Crystal record: Ca3Mg3Ag5Au (Cm)

This crystal was derived from CaMgAu2 (R-3m) by replacing 83.3% of the Au by Ag in an ordered pattern.

How was it computed?
Structure relaxed by r2SCAN in a DFT program. Relaxed separately: the hybrid HSE06 and PBEsol.

Computing times, on virtual CPUs of a shared Intel Xeon server
Method | k-points | One run
r2SCAN | 6×6×6 | 4.8 min on 2 CPUs
PBEsol | 6×6×6 | 5.3 min on 1 CPU
HSE06 | 6×6×6 | 4.2 min on 16 CPUs
One run is the wall time to compute the 12-atom cell from scratch, at fixed geometry with those k-points, plus any analysis of its bands, orbitals and charges, which differs between methods.

HSE06 tends to make a metal's bands too wide and its moments too large, so a GGA is often nearer to measurement. The density of states is a broadened average over interpolated bands, and can be 20% or more from the value at the Fermi level itself.

Where are the atoms?
{"space_group": "Cm (No. 8)", "abc_angstrom": [8.191, 14.216, 5.429], "angles": [90, 120.49, 90], "sites": [["Mg", "4b", 0.1667, 0.3358, 0.504], ["Mg", "2a", 0.1597, 0, 0.4725], ["Ca", "4b", 0.1737, 0.1629, 0.0009], ["Ca", "2a", 0.6547, 0, 0.0034], ["Ag", "4b", 0.3798, 0.1705, 0.6443], ["Ag", "2a", 0.8886, 0, 0.6546], ["Ag", "4b", 0.4502, 0.3329, 0.35], ["Au", "2a", 0.4564, 0, 0.3712]]}

What is known of its stability?
At 0 K, r2SCAN finds no imaginary vibration at the zone centre. Its r2SCAN energy of mixing from CaMgAu2 and CaMgAg2 in the R-3m structure is −6 meV/atom.

What does the calculation predict?
Property | Method and value
Formation energy (eV/atom) | r2SCAN gives −0.307, HSE06 gives −0.297, PBEsol gives −0.316
Volume per atom (Å³) | r2SCAN gives 22.70, HSE06 gives 23.42, PBEsol gives 21.86
Bulk modulus (GPa) | PBEsol gives 34
Density of states within 0.4 eV of E_F (states/eV per atom) | r2SCAN gives 0.44, HSE06 gives 0.40, PBEsol gives 0.47

It has no band gap in r2SCAN. It has none in HSE06 either.